Relaxed structures: TaW3

Superlattices of TaW3 and MoW3 were built with (0001) interfaces. Each has n planes of Ta and then n of Mo, and n was varied. Indices refer to the conventional cell of the ordered crystal (R-3m). On the cubic axes of the simpler crystal in which Ta and W aren't told apart, (0001) is of the type {111}. Each stands free: its atoms and lattice relaxed, so the two kinds of layer share one in-plane lattice. The two pure crystals are given unstrained, in the same structure.

TaW3 (R-3m), relaxed in r2SCAN:
{"group": "R-3m", "cell": {"a": 9.028, "c": 2.772}, "sites": [["Ta", "3b", 0, 0, 0.5], ["W", "9d", 0, 0.5, 0.5]]}

TaMoW6 (R-3m), 1 + 1 superlattice, relaxed in PBE:
{"group": "R-3m", "cell": {"a": 9.042, "c": 5.524}, "sites": [["Mo", "3a", 0, 0, 0], ["Ta", "3b", 0, 0, 0.5], ["W", "9d", 0, 0.5, 0.5], ["W", "9e", 0, 0.5, 0]]}

TaMoW6 (R-3m), 2 + 2 superlattice, relaxed in r2SCAN:
{"group": "R-3m", "cell": {"a": 9.0, "c": 11.012}, "sites": [["Mo", "6c", 0, 0, 0.3763], ["Ta", "6c", 0, 0, 0.1269], ["W", "18h", 0.0013, 0.5007, 0.3746], ["W", "18h", 0.002, 0.501, 0.1244]]}

TaMoW6 (R-3m), 2 + 2 superlattice, relaxed in PBE:
{"group": "R-3m", "cell": {"a": 9.038, "c": 11.063}, "sites": [["Mo", "6c", 0, 0, 0.3762], ["Ta", "6c", 0, 0, 0.1269], ["W", "18h", 0.0013, 0.5006, 0.3746], ["W", "18h", 0.0019, 0.501, 0.1244]]}
